Relaxed structures: Ca2BiNbO6

In Ca2BiNbO6, one Nb atom in 4 was replaced by Ta or W. All runs used one cell of 40 atoms, in which the atoms and the lattice relaxed.

Ta substituting for Nb in Ca2BiNbO6 (Amm2), 1 in 4, relaxed in r2SCAN:
{"group": "Cmm2", "cell": {"a": 11.917, "b": 14.842, "c": 9.507}, "sites": [["Bi", "4c", 0.25, 0.25, 0.9947], ["Bi", "4e", 0, 0.2502, 0.4945], ["Ca", "4e", 0, 0.1276, 0.8241], ["Ca", "4e", 0, 0.3726, 0.8236], ["Ca", "8f", 0.2498, 0.1273, 0.3236], ["Nb", "2b", 0, 0.5, 0.4689], ["Nb", "4d", 0.25, 0, 0.9691], ["O", "4d", 0.121, 0, 0.8624], ["O", "4d", 0.121, 0.5, 0.8625], ["O", "4d", 0.1289, 0.5, 0.3622], ["O", "4d", 0.1292, 0, 0.363], ["O", "4e", 0, 0.1006, 0.585], ["O", "4e", 0, 0.3994, 0.5841], ["O", "8f", 0.1189, 0.2501, 0.8545], ["O", "8f", 0.1311, 0.2501, 0.3544], ["O", "8f", 0.2498, 0.1006, 0.0842], ["Ta", "2a", 0, 0, 0.47]]}

Ta substituting for Nb in Ca2BiNbO6 (Amm2), 1 in 4, relaxed in PBE:
{"group": "Cmm2", "cell": {"a": 12.033, "b": 14.839, "c": 9.761}, "sites": [["Bi", "4c", 0.25, 0.25, 0.9873], ["Bi", "4e", 0, 0.2502, 0.487], ["Ca", "4e", 0, 0.1273, 0.8217], ["Ca", "4e", 0, 0.3729, 0.8212], ["Ca", "8f", 0.2499, 0.127, 0.3211], ["Nb", "2b", 0, 0.5, 0.4731], ["Nb", "4d", 0.25, 0, 0.9731], ["O", "4d", 0.1219, 0, 0.868], ["O", "4d", 0.1219, 0.5, 0.868], ["O", "4d", 0.1279, 0.5, 0.3678], ["O", "4d", 0.1286, 0, 0.3684], ["O", "4e", 0, 0.1012, 0.5873], ["O", "4e", 0, 0.3989, 0.5864], ["O", "8f", 0.1176, 0.2501, 0.851], ["O", "8f", 0.1324, 0.2501, 0.3507], ["O", "8f", 0.2499, 0.1011, 0.0864], ["Ta", "2a", 0, 0, 0.4739]]}

W substituting for Nb in Ca2BiNbO6 (Amm2), 1 in 4, spin-polarized, relaxed in r2SCAN:
{"group": "Cmm2", "cell": {"a": 11.958, "b": 14.947, "c": 9.316}, "sites": [["Bi", "4c", 0.25, 0.25, 0.9965], ["Bi", "4e", 0, 0.2528, 0.489], ["Ca", "4e", 0, 0.1296, 0.8247], ["Ca", "4e", 0, 0.3738, 0.8245], ["Ca", "8f", 0.2486, 0.1274, 0.3277], ["Nb", "2b", 0, 0.5, 0.461], ["Nb", "4d", 0.2457, 0, 0.9677], ["O", "4d", 0.1204, 0, 0.853], ["O", "4d", 0.1217, 0.5, 0.8667], ["O", "4d", 0.1286, 0.5, 0.3521], ["O", "4d", 0.1364, 0, 0.3955], ["O", "4e", 0, 0.1071, 0.5778], ["O", "4e", 0, 0.4013, 0.5807], ["O", "8f", 0.1187, 0.2517, 0.8539], ["O", "8f", 0.1321, 0.2519, 0.3479], ["O", "8f", 0.2387, 0.1003, 0.0843], ["W", "2a", 0, 0, 0.4833]]}

W substituting for Nb in Ca2BiNbO6 (Amm2), 1 in 4, spin-polarized, relaxed in PBE:
{"group": "Cmm2", "cell": {"a": 12.084, "b": 14.906, "c": 9.661}, "sites": [["Bi", "4c", 0.25, 0.25, 0.9898], ["Bi", "4e", 0, 0.252, 0.4756], ["Ca", "4e", 0, 0.1286, 0.8221], ["Ca", "4e", 0, 0.373, 0.8225], ["Ca", "8f", 0.2493, 0.3728, 0.3226], ["Nb", "2b", 0, 0.5, 0.4725], ["Nb", "4d", 0.2479, 0, 0.9717], ["O", "4d", 0.1214, 0, 0.8632], ["O", "4d", 0.1224, 0.5, 0.8697], ["O", "4d", 0.1277, 0.5, 0.3654], ["O", "4d", 0.1334, 0, 0.3964], ["O", "4e", 0, 0.1065, 0.5814], ["O", "4e", 0, 0.3998, 0.5873], ["O", "8f", 0.1175, 0.2504, 0.8523], ["O", "8f", 0.1337, 0.2505, 0.3402], ["O", "8f", 0.2447, 0.1004, 0.0867], ["W", "2a", 0, 0, 0.4864]]}
